Relaxed structures: ScZr2P

Films of ScZr2P were cut with (001) or (010) faces. Each has the bulk's composition, and bare surfaces. Indices refer to the conventional cell of the ordered crystal (Cmcm). The in-plane lattice was held at the bulk's, and all atoms relaxed.

ScZr2P (Cmcm), relaxed in PBEsol:
{"group": "Cmcm", "cell": {"a": 3.572, "b": 10.377, "c": 8.349}, "sites": [["P", "4c", 0, 0.2324, 0.25], ["Sc", "4c", 0, 0.0669, 0.75], ["Zr", "8f", 0, 0.3614, 0.5444]]}

ScZr2P (Cmcm), relaxed in r2SCAN+SOC:
{"group": "Cmcm", "cell": {"a": 3.57, "b": 10.604, "c": 8.494}, "sites": [["P", "4c", 0, 0.2336, 0.25], ["Sc", "4c", 0, 0.0688, 0.75], ["Zr", "8f", 0, 0.3613, 0.5454]]}

The (001) surface of ScZr2P (Cmcm), 12.5 Å film, relaxed in r2SCAN:
12
Lattice="3.5699 0 0 -1.785 5.3013 0 0 0 24.7843" pbc="T T F"
Zr 0 3.758 6.609
Sc 0 0.734 8.031
P 1.785 2.828 8.229
Zr 0 3.877 9.898
Zr 1.785 1.488 10.632
P 0 2.462 12.392
Sc 1.785 4.583 12.392
Zr 1.785 1.488 14.153
Zr 0 3.877 14.886
P 1.785 2.828 16.555
Sc 0 0.734 16.753
Zr 0 3.758 18.176

The (001) surface of ScZr2P (Cmcm), 12.5 Å film, relaxed in PBEsol:
12
Lattice="3.5716 0 0 -1.7858 5.1886 0 0 0 24.7843" pbc="T T F"
Zr 0 3.661 6.662
Sc 0 0.709 8.092
P 1.786 2.791 8.285
Zr 0 3.798 9.937
Zr 1.786 1.453 10.652
P 0 2.402 12.392
Sc 1.786 4.5 12.392
Zr 1.786 1.453 14.132
Zr 0 3.798 14.847
P 1.786 2.791 16.5
Sc 0 0.709 16.692
Zr 0 3.661 18.122

The (001) surface of ScZr2P (Cmcm), 12.5 Å film, relaxed in r2SCAN+SOC:
12
Lattice="3.5701 0 0 -1.785 5.3018 0 0 0 24.7843" pbc="T T F"
Zr 0 3.759 6.61
Sc 0 0.734 8.032
P 1.785 2.827 8.23
Zr 0 3.878 9.898
Zr 1.785 1.489 10.632
P 0 2.463 12.392
Sc 1.785 4.584 12.392
Zr 1.785 1.489 14.152
Zr 0 3.878 14.886
P 1.785 2.827 16.554
Sc 0 0.734 16.752
Zr 0 3.759 18.174

The (010) surface of ScZr2P (Cmcm), 10.4 Å film, relaxed in r2SCAN:
16
Lattice="8.4954 0 0 0 3.5699 0 0 0 21.9896" pbc="T T F"
Sc 2.124 0 6.41
Zr 4.644 1.785 7.148
Zr 8.1 1.785 7.148
P 6.372 0 8.252
P 2.124 1.785 8.407
Zr 0.411 0 9.483
Zr 3.837 0 9.483
Sc 6.372 1.785 10.293
Sc 2.124 1.785 11.697
Zr 4.659 0 12.506
Zr 8.085 0 12.506
P 6.372 1.785 13.583
P 2.124 0 13.738
Zr 0.396 1.785 14.842
Zr 3.852 1.785 14.842
Sc 6.372 0 15.58

The (010) surface of ScZr2P (Cmcm), 10.4 Å film, relaxed in PBEsol:
16
Lattice="8.3498 0 0 0 3.5716 0 0 0 21.9896" pbc="T T F"
Sc 2.087 0 6.488
Zr 4.569 1.786 7.203
Zr 7.955 1.786 7.203
P 6.262 0 8.307
P 2.087 1.786 8.452
Zr 0.406 0 9.509
Zr 3.768 0 9.509
Sc 6.262 1.786 10.32
Sc 2.087 1.786 11.669
Zr 4.581 0 12.481
Zr 7.943 0 12.481
P 6.262 1.786 13.538
P 2.087 0 13.682
Zr 0.395 1.786 14.787
Zr 3.78 1.786 14.787
Sc 6.262 0 15.502

The (010) surface of ScZr2P (Cmcm), 10.4 Å film, relaxed in r2SCAN+SOC:
16
Lattice="8.4948 0 0 0 3.5701 0 0 0 21.9896" pbc="T T F"
Sc 2.124 0 6.409
Zr 4.643 1.785 7.148
Zr 8.099 1.785 7.148
P 6.371 0 8.252
P 2.124 1.785 8.406
Zr 0.411 0 9.483
Zr 3.837 0 9.483
Sc 6.371 1.785 10.293
Sc 2.124 1.785 11.697
Zr 4.658 0 12.507
Zr 8.084 0 12.507
P 6.371 1.785 13.583
P 2.124 0 13.738
Zr 0.396 1.785 14.842
Zr 3.851 1.785 14.842
Sc 6.371 0 15.58
